Relaxed structures: MoB2

In MoB2, every Mo atom was replaced by V, Cr or W. Each began in the structure of MoB2, and the atoms and the lattice relaxed within its symmetry.

VB2 (R-3m), relaxed in r2SCAN-L (VASP):
{"group": "R-3m", "cell": {"a": 2.932, "c": 20.103}, "sites": [["B", "6c", 0, 0, 0.1811], ["B", "6c", 0, 0, 0.3346], ["V", "6c", 0, 0, 0.075]]}

CrB2 (R-3m), relaxed in r2SCAN-L (VASP):
{"group": "R-3m", "cell": {"a": 2.907, "c": 19.173}, "sites": [["B", "6c", 0, 0, 0.1831], ["B", "6c", 0, 0, 0.3332], ["Cr", "6c", 0, 0, 0.0742]]}

WB2 (R-3m), relaxed in r2SCAN-L (VASP):
{"group": "R-3m", "cell": {"a": 3.01, "c": 21.102}, "sites": [["B", "6c", 0, 0, 0.1816], ["B", "6c", 0, 0, 0.3318], ["W", "6c", 0, 0, 0.0766]]}

CrB2 (R-3m), held on the lattice of MoB2, relaxed in r2SCAN (our DFT code):
{"group": "R-3m", "cell": {"a": 3.014, "c": 20.863}, "sites": [["B", "6c", 0, 0, 0.1812], ["B", "6c", 0, 0, 0.3332], ["Cr", "6c", 0, 0, 0.0751]]}

CrB2 (R-3m), held on the lattice of MoB2, relaxed in PBEsol (our DFT code):
{"group": "R-3m", "cell": {"a": 3.001, "c": 20.785}, "sites": [["B", "6c", 0, 0, 0.1815], ["B", "6c", 0, 0, 0.333], ["Cr", "6c", 0, 0, 0.075]]}

CrB2 (R-3m), held on the lattice of MoB2, relaxed in r2SCAN-L (VASP):
{"group": "R-3m", "cell": {"a": 3.015, "c": 20.988}, "sites": [["B", "6c", 0, 0, 0.1809], ["B", "6c", 0, 0, 0.3333], ["Cr", "6c", 0, 0, 0.0758]]}

CrB2 (R-3m), held on the lattice of MoB2, relaxed in HSE06 (our DFT code):
{"group": "R-3m", "cell": {"a": 3.005, "c": 20.682}, "sites": [["B", "6c", 0, 0, 0.1828], ["B", "6c", 0, 0, 0.3326], ["Cr", "6c", 0, 0, 0.0739]]}
